Relaxed structures: K3Zn2F7

In K3Zn2F7, every Zn atom was replaced by Mg, Ca or Cd. Each began in the structure of K3Zn2F7, and the atoms and the lattice relaxed within its symmetry.

K3Zn2F7 (I4/mmm), relaxed in r2SCAN (VASP):
{"group": "I4/mmm", "cell": {"a": 4.054, "c": 21.093}, "sites": [["F", "2b", 0, 0, 0.5], ["F", "4e", 0, 0, 0.3078], ["F", "8g", 0, 0.5, 0.095], ["K", "2a", 0, 0, 0], ["K", "4e", 0, 0, 0.1845], ["Zn", "4e", 0, 0, 0.4032]]}

K3Zn2F7 (I4/mmm), relaxed in PBEsol (VASP):
{"group": "I4/mmm", "cell": {"a": 4.066, "c": 21.055}, "sites": [["F", "2b", 0, 0, 0.5], ["F", "4e", 0, 0, 0.3076], ["F", "8g", 0, 0.5, 0.0952], ["K", "2a", 0, 0, 0], ["K", "4e", 0, 0, 0.1843], ["Zn", "4e", 0, 0, 0.4031]]}

K3Zn2F7 (I4/mmm), relaxed in LDA (SIESTA):
{"group": "I4/mmm", "cell": {"a": 3.981, "c": 20.619}, "sites": [["F", "2b", 0, 0, 0.5], ["F", "4e", 0, 0, 0.3063], ["F", "8g", 0, 0.5, 0.0952], ["K", "2a", 0, 0, 0], ["K", "4e", 0, 0, 0.1844], ["Zn", "4e", 0, 0, 0.4026]]}

K3Ca2F7 (I4/mmm), unstable to distortion according to a learned potential, relaxed in PBEsol (VASP):
{"group": "I4/mmm", "cell": {"a": 4.4, "c": 22.08}, "sites": [["Ca", "4e", 0, 0, 0.3994], ["F", "2b", 0, 0, 0.5], ["F", "4e", 0, 0, 0.2996], ["F", "8g", 0, 0.5, 0.0986], ["K", "2a", 0, 0, 0], ["K", "4e", 0, 0, 0.1863]]}

K3Cd2F7 (I4/mmm), unstable to distortion according to a learned potential, relaxed in PBEsol (VASP):
{"group": "I4/mmm", "cell": {"a": 4.403, "c": 21.836}, "sites": [["Cd", "4e", 0, 0, 0.3988], ["F", "2b", 0, 0, 0.5], ["F", "4e", 0, 0, 0.2989], ["F", "8g", 0, 0.5, 0.0979], ["K", "2a", 0, 0, 0], ["K", "4e", 0, 0, 0.1839]]}

K3Cd2F7 (I4/mmm), unstable to distortion according to a learned potential, relaxed in WC (ABINIT):
{"group": "I4/mmm", "cell": {"a": 4.402, "c": 21.876}, "sites": [["Cd", "4e", 0, 0, 0.3992], ["F", "2b", 0, 0, 0.5], ["F", "4e", 0, 0, 0.2997], ["F", "8g", 0, 0.5, 0.0979], ["K", "2a", 0, 0, 0], ["K", "4e", 0, 0, 0.1841]]}

K3Cd2F7 (I4/mmm), unstable to distortion according to a learned potential, relaxed in LDA (SIESTA):
{"group": "I4/mmm", "cell": {"a": 4.312, "c": 21.281}, "sites": [["Cd", "4e", 0, 0, 0.3981], ["F", "2b", 0, 0, 0.5], ["F", "4e", 0, 0, 0.2972], ["F", "8g", 0, 0.5, 0.0972], ["K", "2a", 0, 0, 0], ["K", "4e", 0, 0, 0.1823]]}

K3Cd2F7 (I4/mmm), held on the lattice of K3Zn2F7, relaxed in r2SCAN (VASP):
{"group": "I4/mmm", "cell": {"a": 4.053, "c": 21.1}, "sites": [["Cd", "4e", 0, 0, 0.3954], ["F", "2b", 0, 0, 0.5], ["F", "4e", 0, 0, 0.2932], ["F", "8g", 0, 0.5, 0.0915], ["K", "2a", 0, 0, 0], ["K", "4e", 0, 0, 0.1811]]}

K3Cd2F7 (I4/mmm), held on the lattice of K3Zn2F7, relaxed in PBEsol (VASP):
{"group": "I4/mmm", "cell": {"a": 4.066, "c": 21.055}, "sites": [["Cd", "4e", 0, 0, 0.3954], ["F", "2b", 0, 0, 0.5], ["F", "4e", 0, 0, 0.2932], ["F", "8g", 0, 0.5, 0.0918], ["K", "2a", 0, 0, 0], ["K", "4e", 0, 0, 0.1814]]}
